Relaxed structures: TaMoSe4

Sheets with different numbers of (100) layers were taken from layered TaMoSe4, stacked as in the bulk. Indices refer to the conventional cell of the ordered crystal (Cm). On the hexagonal axes of the simpler crystal in which Mo and Ta aren't told apart, (100) is of the type {0001}. Each sheet stands free in vacuum, and its atoms and in-plane lattice relaxed.

A sheet of TaMoSe4 (Cm), 1 layer, relaxed in r2SCAN+rVV10:
6
Lattice="5.8699 0 0 0 3.388 0 0 0 16.3835" pbc="T T F"
Se 3.89 0 6.53
Se 1.001 1.694 6.545
Ta 5.847 0 8.191
Mo 2.96 1.694 8.191
Se 1.001 1.694 9.838
Se 3.89 0 9.853

A sheet of TaMoSe4 (Cm), 1 layer, relaxed in rVV10:
6
Lattice="5.9551 0 0 0 3.432 0 0 0 16.3835" pbc="T T F"
Se 3.949 0 6.51
Se 1.011 1.716 6.504
Ta 5.953 0 8.191
Mo 2.984 1.716 8.191
Se 3.949 0 9.873
Se 1.011 1.716 9.879

A sheet of TaMoSe4 (Cm), 2 layers, relaxed in r2SCAN+rVV10:
12
Lattice="5.8788 0 0 0 3.3872 0 0 0 22.8119" pbc="T T F"
Se 1.003 1.694 6.527
Se 3.903 0 6.567
Ta 0.033 0 8.196
Mo 2.926 1.694 8.205
Se 3.909 0 9.831
Se 0.998 1.694 9.864
Se 0.013 0 12.949
Se 2.923 1.694 12.978
Mo 1.944 0 14.606
Ta 4.922 1.694 14.613
Se 2.918 1.694 16.247
Se 0.018 0 16.283

A sheet of TaMoSe4 (Cm), 2 layers, relaxed in rVV10:
12
Lattice="5.957 0 0 0 3.4322 0 0 0 22.8119" pbc="T T F"
Se 3.953 0 6.506
Se 1.018 1.716 6.486
Ta 0.011 0 8.177
Mo 2.982 1.716 8.188
Se 3.96 0 9.857
Se 1.012 1.716 9.869
Se 0.017 0 12.944
Se 2.962 1.716 12.951
Mo 1.991 0 14.622
Ta 4.966 1.716 14.632
Se 0.022 0 16.324
Se 2.957 1.716 16.309

A sheet of TaMoSe4 (Cm), 3 layers, relaxed in r2SCAN+rVV10:
18
Lattice="5.879 0 0 0 3.3869 0 0 0 29.2403" pbc="T T F"
Se 1.007 1.693 6.535
Se 3.907 0 6.575
Ta 0.036 0 8.205
Mo 2.93 1.693 8.215
Se 3.913 0 9.84
Se 1.001 1.693 9.873
Se 0.021 0 12.954
Se 2.927 1.693 12.988
Mo 1.949 0 14.62
Ta 4.929 1.693 14.619
Se 0.021 0 16.288
Se 2.928 1.693 16.253
Se 1.947 0 19.398
Se 4.914 1.693 19.367
Ta 3.946 0 21.032
Mo 0.966 1.693 21.024
Se 1.941 0 22.665
Se 4.919 1.693 22.704

A sheet of TaMoSe4 (Cm), 3 layers, relaxed in rVV10:
18
Lattice="5.9578 0 0 0 3.4321 0 0 0 29.2403" pbc="T T F"
Se 3.953 0 6.501
Se 1.019 1.716 6.479
Ta 0.011 0 8.172
Mo 2.982 1.716 8.185
Se 3.961 0 9.852
Se 1.012 1.716 9.864
Se 0.024 0 12.93
Se 2.966 1.716 12.947
Mo 1.991 0 14.62
Ta 4.976 1.716 14.618
Se 0.023 0 16.312
Se 2.967 1.716 16.295
Se 1.976 0 19.384
Se 4.987 1.716 19.377
Ta 3.979 0 21.064
Mo 1.004 1.716 21.054
Se 1.97 0 22.742
Se 4.993 1.716 22.758

A sheet of TaMoSe4 (Cm), 5 layers, relaxed in r2SCAN+rVV10:
30
Lattice="5.88 0 0 0 3.3867 0 0 0 42.0971" pbc="T T F"
Se 3.904 0 6.55
Se 1.006 1.693 6.513
Ta 0.029 0 8.182
Mo 2.933 1.693 8.192
Se 3.911 0 9.82
Se 1 1.693 9.848
Se 0.025 0 12.95
Se 2.929 1.693 12.98
Mo 1.957 0 14.616
Ta 4.926 1.693 14.614
Se 0.024 0 16.28
Se 2.931 1.693 16.252
Se 1.953 0 19.413
Se 4.928 1.693 19.383
Ta 3.95 0 21.047
Mo 0.98 1.693 21.049
Se 1.954 0 22.686
Se 4.928 1.693 22.715
Se 3.951 0 25.817
Se 0.977 1.693 25.847
Mo 0.004 0 27.481
Ta 2.974 1.693 27.48
Se 3.952 0 29.149
Se 0.977 1.693 29.119
Se 5.879 0 32.267
Se 2.972 1.693 32.253
Ta 1.983 0 33.91
Mo 4.916 1.693 33.902
Se 5.873 0 35.554
Se 2.977 1.693 35.575

A sheet of TaMoSe4 (Cm), 5 layers, relaxed in rVV10:
30
Lattice="5.9587 0 0 0 3.432 0 0 0 42.0971" pbc="T T F"
Se 3.953 0 6.49
Se 1.019 1.716 6.467
Ta 0.011 0 8.162
Mo 2.981 1.716 8.174
Se 3.962 0 9.841
Se 1.012 1.716 9.853
Se 0.025 0 12.919
Se 2.967 1.716 12.938
Mo 1.991 0 14.613
Ta 4.978 1.716 14.61
Se 0.024 0 16.303
Se 2.97 1.716 16.287
Se 1.979 0 19.376
Se 4.995 1.716 19.357
Ta 3.99 0 21.047
Mo 1.003 1.716 21.048
Se 1.981 0 22.724
Se 4.995 1.716 22.741
Se 4.007 0 25.795
Se 0.992 1.716 25.812
Mo 0.016 0 27.484
Ta 3.002 1.716 27.483
Se 4.008 0 29.179
Se 0.993 1.716 29.16
Se 3.014 1.716 32.244
Se 0.003 0 32.251
Ta 2.006 0 33.931
Mo 4.989 1.716 33.92
Se 5.955 0 35.609
Se 3.021 1.716 35.625
